Computed properties of PbCaCd2O4 (P4/mmm)

PbCaCd2O4 was modelled from SrCaCd2O4 (P4/mmm; itself made from CaCuO2 by substitution) by replacing Sr by Pb.

How was it computed?
PBEsol: plane-wave DFT (VASP), gave the structure
MACE-MPA-0: machine-learned potential, relaxed for itself
r2SCAN+rVV10: meta-GGA DFT (VASP), at the PBEsol geometry

Computing times, on virtual CPUs of a shared server
Method | k-points | One run
PBEsol (VASP) | 9×9×6 | 3.8 min on 1 CPU
r2SCAN+rVV10 (VASP) | 9×9×6 | 3.4 min on 4 CPUs
MACE-MPA-0 | n/a | under 1 s on 1 CPU
One run is the wall time to compute the 8-atom cell from scratch, at fixed geometry with those k-points, plus any analysis of its bands, orbitals and charges, which differs between methods.

A machine-learned potential finds that this structure, once disturbed, distorts and gains at least 217 meV per atom. Spin-orbit coupling is left out of the properties listed below, though the crystal holds Pb.

Where are the atoms?
The crystal is tetragonal (P4/mmm). Its primitive cell in extended XYZ format, in Å:
8
Lattice="4.3038 0 0 0 4.3038 0 0 0 6.5118" pbc="T T T"
O 2.152 0 4.985
O 0 2.152 4.985
O 2.152 0 1.527
O 0 2.152 1.527
Ca 2.152 2.152 0
Pb 2.152 2.152 3.256
Cd 0 0 4.943
Cd 0 0 1.569

What is known of its stability?
At 0 K, MACE-MPA-0 finds it unstable against strain.

What does the calculation predict?
Property | Method and value
Band gap (eV) | PBEsol gives 0.00, r2SCAN+rVV10 gives 0.14
Formation energy (eV/atom) | PBEsol gives −1.296, MACE-MPA-0 gives −1.402
Volume per atom (Å³) | PBEsol gives 15.08, MACE-MPA-0 gives 15.61

It has no band gap in PBEsol.